La3Au2Sn4 (C2/m)

La3Au2Sn4 was built from La3Au2Si4 (C2/m) by replacing Si by Sn.

Method
The geometry is from r2SCAN (our DFT code, 500 eV cutoff) under symmetry constraints. Values from PBEsol (our DFT code), the machine-learned potential SevenNet-0 and the hybrid HSEsol (our DFT code) follow a separate relaxation.

Computing times, on virtual CPUs of a shared AMD EPYC server
Method | k-points | One run
r2SCAN (our DFT code) | 9×9×4 | 2 min on 2 CPUs
PBEsol (our DFT code) | 9×9×4 | 1.8 min on 1 CPU
HSE06 (our DFT code) | 9×9×4 | 1.9 min on 16 CPUs
HSEsol (our DFT code) | 9×9×4 | 1.9 min on 16 CPUs
SevenNet-0 | n/a | under 1 s on 1 CPU
One run is the wall time to compute the 9-atom cell from scratch, at fixed geometry with those k-points, plus any analysis of its bands, orbitals and charges, which differs between methods.

HSEsol tends to make a metal's bands too wide and its moments too large, so a GGA is often nearer to measurement. HSEsol is HSE06's screened hybrid on PBEsol in place of PBE. The density of states is a broadened average over interpolated bands, and can be 20% or more from the value at the Fermi level itself.

Structure
The crystal is monoclinic (C2/m). Its primitive cell in extended XYZ format, in Å:
9
Lattice="6.05 -2.3512 -0.1749 6.05 2.3512 -0.1749 -1.7893 0 8.9709" pbc="T T T"
Sn 0.216 0 3.575
Sn 10.095 0 5.046
Sn 1.628 0 8.169
Sn 8.682 0 0.452
La 0 0 0
La 3.52 0 2.88
La 6.79 0 5.742
Au 3.75 0 6.505
Au 6.561 0 2.117

Properties
Formation energy (eV/atom): r2SCAN gives −0.864, PBEsol gives −0.800, SevenNet-0 gives −0.787
Volume per atom (Å³): r2SCAN gives 28.19, PBEsol gives 26.93, SevenNet-0 gives 28.34, HSEsol gives 27.01
Bulk modulus (GPa): r2SCAN gives 66, PBEsol gives 68, SevenNet-0 gives 53
Density of states at E_F (states/eV per atom): r2SCAN gives 0.47, PBEsol gives 0.52, HSEsol gives 0.41
Shear modulus (GPa): r2SCAN gives 33, PBEsol gives 33, SevenNet-0 gives 13
Debye temperature from elasticity (K): r2SCAN gives 215, PBEsol gives 215, SevenNet-0 gives 135

It has no band gap in r2SCAN, and the states at the Fermi level are mainly La d. It has none in HSE06 or HSEsol either. PBEsol in the program GPAW has no result, as it didn't converge within the allowed steps. WC in the program GPAW has no result, as it didn't converge within the allowed steps.

Stability
At 0 K, PBEsol finds no imaginary vibration at the zone centre, though SevenNet-0 finds a vibration that is very soft or unstable.